Relaxed structures: Cd4ZnS2Se3

Films of Cd4ZnS2Se3 with (100) faces were cut to different thicknesses. Each has the bulk's composition, and bare surfaces. Indices refer to the conventional cell of the ordered crystal (Imm2). The in-plane lattice was held at the bulk's, and all atoms relaxed.

The (100) surface of Cd4ZnS2Se3 (Imm2), 4.2 Å film, relaxed in PBEsol (GPAW):
20
Lattice="5.8761 0 0 0 20.7882 0 0 0 15.0798" pbc="T T F"
Se 4.374 0 5.988
Se 4.138 4.298 6.096
Se 4.138 16.49 6.096
S 4.139 8.501 6.694
S 4.139 12.287 6.694
Cd 3.157 2.062 6.931
Cd 3.157 18.726 6.931
Cd 3.139 6.334 7.336
Cd 3.139 14.454 7.336
Zn 3.206 10.394 7.523
Zn 0.268 0 7.556
Cd 0.201 4.06 7.744
Cd 0.201 16.728 7.744
Cd 0.219 8.332 8.149
Cd 0.219 12.456 8.149
S 1.201 1.893 8.386
S 1.201 18.895 8.386
Se 1.2 6.096 8.984
Se 1.2 14.692 8.984
Se 1.436 10.394 9.092

The (100) surface of Cd4ZnS2Se3 (Imm2), 6.2 Å film, relaxed in PBEsol (GPAW):
30
Lattice="5.8761 0 0 0 20.7882 0 0 0 17.1595" pbc="T T F"
Se 4.369 4.179 6.247
Se 4.369 16.609 6.247
Se 4.513 0 6.434
S 4.347 8.497 6.405
S 4.347 12.292 6.405
Cd 3.082 2.073 6.939
Cd 3.203 6.378 6.865
Cd 3.203 14.411 6.865
Cd 3.082 18.715 6.939
Zn 3.279 10.394 6.968
Zn 5.703 0 8.58
S 1.2 1.948 8.58
Cd 5.603 4.045 8.58
Se 1.255 6.22 8.58
Cd 5.637 8.39 8.58
Se 1.492 10.394 8.58
Cd 5.637 12.398 8.58
Se 1.255 14.568 8.58
Cd 5.603 16.743 8.58
S 1.2 18.84 8.58
Cd 3.082 2.073 10.22
Zn 3.279 10.394 10.192
Cd 3.082 18.715 10.22
Cd 3.203 6.378 10.294
Cd 3.203 14.411 10.294
Se 4.513 0 10.725
S 4.347 8.497 10.754
S 4.347 12.292 10.754
Se 4.369 4.179 10.913
Se 4.369 16.609 10.913

The (100) surface of Cd4ZnS2Se3 (Imm2), 8.3 Å film, relaxed in PBEsol (GPAW):
40
Lattice="5.8761 0 0 0 20.7882 0 0 0 19.2393" pbc="T T F"
Se 4.343 4.211 6.143
Se 4.343 16.577 6.143
Se 4.564 0 6.317
S 4.289 8.519 6.468
S 4.289 12.269 6.468
Cd 3.205 2.07 7.005
Cd 3.241 6.363 7.015
Cd 3.241 14.425 7.015
Cd 3.205 18.718 7.005
Zn 3.25 10.394 7.169
Cd 5.763 4.039 8.318
Cd 5.763 16.749 8.318
Zn 5.864 0 8.353
Cd 5.691 8.391 8.519
Cd 5.691 12.397 8.519
S 1.296 1.942 8.573
S 1.296 18.846 8.573
Se 1.303 6.232 8.71
Se 1.303 14.556 8.71
Se 1.512 10.394 8.813
Se 4.45 0 10.426
Se 4.241 4.162 10.529
Se 4.241 16.626 10.529
Cd 2.752 2.003 10.72
S 4.235 8.452 10.666
S 4.235 12.336 10.666
Cd 2.752 18.785 10.72
Cd 2.825 6.355 10.921
Zn 2.926 10.394 10.886
Cd 2.825 14.433 10.921
Zn 0.312 0 12.071
Cd 0.303 4.031 12.224
Cd 0.267 8.324 12.234
Cd 0.267 12.464 12.234
Cd 0.303 16.757 12.224
S 1.351 1.875 12.772
S 1.351 18.913 12.772
Se 1.626 10.394 12.922
Se 1.405 6.183 13.096
Se 1.405 14.605 13.096
